Relaxed structures: Pt3Ag5

One point defect at a time was put into Pt3Ag5: Ag vacancy (site 1 of 3); Pt vacancy (next to 4 Ag and 8 Pt). The perfect cell has 32 atoms. Its lattice was held, and the atoms relaxed.

Pt3Ag5 (P4/mmm), relaxed in r2SCAN+D3(BJ)-ATM:
{"group": "P4/mmm", "cell": {"a": 2.814, "c": 16.411}, "sites": [["Ag", "1b", 0, 0, 0.5], ["Ag", "2g", 0, 0, 0.2431], ["Ag", "2h", 0.5, 0.5, 0.3714], ["Pt", "1a", 0, 0, 0], ["Pt", "2h", 0.5, 0.5, 0.1181]]}

A neutral Ag vacancy (site 1 of 3) in Pt3Ag5 (P4/mmm), 32-atom cell, relaxed in r2SCAN:
{"group": "I4/mmm", "cell": {"a": 5.644, "c": 32.97}, "sites": [["Ag", "2b", 0, 0, 0.5], ["Ag", "4c", 0, 0.5, 0], ["Ag", "4e", 0, 0, 0.1281], ["Ag", "4e", 0, 0, 0.371], ["Ag", "8g", 0, 0.5, 0.128], ["Ag", "16m", 0.2484, 0.2484, 0.0634], ["Pt", "4d", 0, 0.5, 0.25], ["Pt", "4e", 0, 0, 0.2501], ["Pt", "16m", 0.2494, 0.2494, 0.191]]}

A neutral Ag vacancy (site 1 of 3) in Pt3Ag5 (P4/mmm), 32-atom cell, relaxed in PBEsol:
{"group": "I4/mmm", "cell": {"a": 5.601, "c": 32.537}, "sites": [["Ag", "2b", 0, 0, 0.5], ["Ag", "4c", 0, 0.5, 0], ["Ag", "4e", 0, 0, 0.1275], ["Ag", "4e", 0, 0, 0.3717], ["Ag", "8g", 0, 0.5, 0.1275], ["Ag", "16m", 0.2484, 0.2484, 0.0631], ["Pt", "4d", 0, 0.5, 0.25], ["Pt", "4e", 0, 0, 0.2501], ["Pt", "16m", 0.2495, 0.2495, 0.1906]]}

A neutral Ag vacancy (site 1 of 3) in Pt3Ag5 (P4/mmm), 32-atom cell, relaxed in r2SCAN+D3(BJ)-ATM:
{"group": "I4/mmm", "cell": {"a": 5.628, "c": 32.822}, "sites": [["Ag", "2b", 0, 0, 0.5], ["Ag", "4c", 0, 0.5, 0], ["Ag", "4e", 0, 0, 0.1278], ["Ag", "4e", 0, 0, 0.3714], ["Ag", "8g", 0, 0.5, 0.1277], ["Ag", "16m", 0.2481, 0.2481, 0.0632], ["Pt", "4d", 0, 0.5, 0.25], ["Pt", "4e", 0, 0, 0.2501], ["Pt", "16m", 0.2495, 0.2495, 0.1907]]}

A neutral Pt vacancy (next to 4 Ag and 8 Pt) in Pt3Ag5 (P4/mmm), 32-atom cell, relaxed in r2SCAN:
{"group": "I4mm", "cell": {"a": 5.644, "c": 32.97}, "sites": [["Ag", "2a", 0, 0, 0.0649], ["Ag", "2a", 0, 0, 0.4338], ["Ag", "2a", 0, 0, 0.5645], ["Ag", "2a", 0, 0, 0.9346], ["Ag", "4b", 0, 0.5, 0.0645], ["Ag", "4b", 0, 0.5, 0.4336], ["Ag", "8c", 0.2468, 0.2468, 0.3688], ["Ag", "8c", 0.2497, 0.2497, 0.1298], ["Ag", "8c", 0.2499, 0.2499, 0.4993], ["Pt", "2a", 0, 0, 0.1928], ["Pt", "2a", 0, 0, 0.6911], ["Pt", "2a", 0, 0, 0.8091], ["Pt", "4b", 0, 0.5, 0.1937], ["Pt", "4b", 0, 0.5, 0.3082], ["Pt", "8c", 0.2455, 0.2455, 0.2521]]}

A neutral Pt vacancy (next to 4 Ag and 8 Pt) in Pt3Ag5 (P4/mmm), 32-atom cell, relaxed in PBEsol:
{"group": "I4mm", "cell": {"a": 5.601, "c": 32.537}, "sites": [["Ag", "2a", 0, 0, 0.0646], ["Ag", "2a", 0, 0, 0.4342], ["Ag", "2a", 0, 0, 0.5642], ["Ag", "2a", 0, 0, 0.9348], ["Ag", "4b", 0, 0.5, 0.0642], ["Ag", "4b", 0, 0.5, 0.4341], ["Ag", "8c", 0.2471, 0.2471, 0.3695], ["Ag", "8c", 0.2498, 0.2498, 0.1292], ["Ag", "8c", 0.25, 0.25, 0.4993], ["Pt", "2a", 0, 0, 0.1923], ["Pt", "2a", 0, 0, 0.691], ["Pt", "2a", 0, 0, 0.8094], ["Pt", "4b", 0, 0.5, 0.1931], ["Pt", "4b", 0, 0.5, 0.3087], ["Pt", "8c", 0.2455, 0.2455, 0.252]]}

A neutral Pt vacancy (next to 4 Ag and 8 Pt) in Pt3Ag5 (P4/mmm), 32-atom cell, relaxed in r2SCAN+D3(BJ)-ATM:
{"group": "I4mm", "cell": {"a": 5.628, "c": 32.822}, "sites": [["Ag", "2a", 0, 0, 0.0648], ["Ag", "2a", 0, 0, 0.434], ["Ag", "2a", 0, 0, 0.5643], ["Ag", "2a", 0, 0, 0.9346], ["Ag", "4b", 0, 0.5, 0.0644], ["Ag", "4b", 0, 0.5, 0.4338], ["Ag", "8c", 0.2467, 0.2467, 0.369], ["Ag", "8c", 0.2498, 0.2498, 0.1295], ["Ag", "8c", 0.25, 0.25, 0.4993], ["Pt", "2a", 0, 0, 0.1925], ["Pt", "2a", 0, 0, 0.691], ["Pt", "2a", 0, 0, 0.8093], ["Pt", "4b", 0, 0.5, 0.1935], ["Pt", "4b", 0, 0.5, 0.3085], ["Pt", "8c", 0.2454, 0.2454, 0.2521]]}
